Ti2WPd (P4/mmm)

Ti2WPd was modelled from Ti2MoPd (P4/mmm) by replacing Mo by W.

Method
Our DFT code relaxed the cell in r2SCAN, with our DFT code's soft PAW datasets, plane waves to 500 eV, Gaussian smearing of 0.1 eV. A copy was also relaxed with the hybrid HSE06 (our DFT code).

Computing times, on virtual CPUs of a shared Intel Xeon server
Method | k-points | One run
r2SCAN (our DFT code) | 11×11×6 | 34 s on 1 CPU
LAK (VASP) | 11×11×6 | not given
HSE06 (our DFT code) | 9×9×5 | 88 s on 2 CPUs
One run is the wall time to compute the 4-atom cell from scratch, at fixed geometry with those k-points, plus any analysis of its bands, orbitals and charges, which differs between methods.

The plasma energy is the unscreened one, from the bands' slopes on the Fermi surface, which was sampled on a fine grid of its own, and not on the k-mesh. It is not the plasmon's energy, which is shifted by transitions between bands. Among metals that have been measured, Drude fits to optical data mostly come within 10% of such values for simple and noble metals. They are up to about 40% lower for transition metals and their compounds, and lower still for strongly correlated ones. The mean over directions is a root mean square. Spin-orbit coupling can matter with W: in tests on metals with 5d elements, it lowered the plasma energy by 5% typically and 17% at most. The resistivity is only the part that phonons cause in a perfect, ordered crystal, by the Boltzmann equation with harmonic phonons and no thermal expansion. In tests, half of 74 compounds measured 1.1 to 2 times r2SCAN's value, or 1.2 to 2.1 times PBEsol's, in part from their defects. A quarter measured more, carbides often several times as much, and a few about a third less than was computed. Spin-orbit coupling is left out, and can matter with W: in tests with Ta, W, Re, Ir and Pt, leaving it out put the resistivity 4 to 36% low. The mean over directions is the inverse of the mean conductivity, and is near a polycrystal's value. HSE06 tends to make a metal's bands too wide and its moments too large, so a GGA is often nearer to measurement.

Structure
The crystal is tetragonal (P4/mmm). Its primitive cell in extended XYZ format, in Å:
4
Lattice="3.1667 0 0 0 3.1667 0 0 0 6.2628" pbc="T T T"
Ti 0 0 1.508
Ti 0 0 4.754
W 1.583 1.583 0
Pd 1.583 1.583 3.131

Properties
Method | Formation energy (eV/atom) | Volume per atom (Å³) | Resistivity from phonons at 300 K (mean over directions), in μΩ cm | Drude plasma energy (mean over directions), in eV
r2SCAN | −0.363 | 15.70 | 17.9 | 4.65
HSE06 | −0.382 | 15.67 | n/a | n/a

It has no band gap in r2SCAN, and the states at the Fermi level are mainly Ti d and W d. It has none in HSE06 either.

Stability
At 0 K, r2SCAN finds no imaginary vibration in a supercell of 128 atoms.